Relaxed structures: Sc3Pt2In

In Sc3Pt2In, every Pt atom was replaced by Ag or Au. Each began in the structure of Sc3Pt2In, and the atoms and the lattice relaxed within its symmetry.

Sc3Pt2In (P4/mmm), relaxed in PBEsol (VASP):
{"group": "P4/mmm", "cell": {"a": 3.297, "c": 10.414}, "sites": [["In", "1d", 0.5, 0.5, 0.5], ["Pt", "2h", 0.5, 0.5, 0.1571], ["Sc", "1a", 0, 0, 0], ["Sc", "2g", 0, 0, 0.3049]]}

Sc3Pt2In (P4/mmm), relaxed in r2SCAN-L (VASP):
{"group": "P4/mmm", "cell": {"a": 3.331, "c": 10.549}, "sites": [["In", "1d", 0.5, 0.5, 0.5], ["Pt", "2h", 0.5, 0.5, 0.1574], ["Sc", "1a", 0, 0, 0], ["Sc", "2g", 0, 0, 0.3041]]}

Sc3Ag2In (P4/mmm), relaxed in r2SCAN-L (VASP):
{"group": "P4/mmm", "cell": {"a": 3.446, "c": 10.531}, "sites": [["Ag", "2h", 0.5, 0.5, 0.1631], ["In", "1d", 0.5, 0.5, 0.5], ["Sc", "1a", 0, 0, 0], ["Sc", "2g", 0, 0, 0.3214]]}

Sc3Au2In (P4/mmm), relaxed in r2SCAN-L (VASP):
{"group": "P4/mmm", "cell": {"a": 3.414, "c": 10.565}, "sites": [["Au", "2h", 0.5, 0.5, 0.1633], ["In", "1d", 0.5, 0.5, 0.5], ["Sc", "1a", 0, 0, 0], ["Sc", "2g", 0, 0, 0.3171]]}
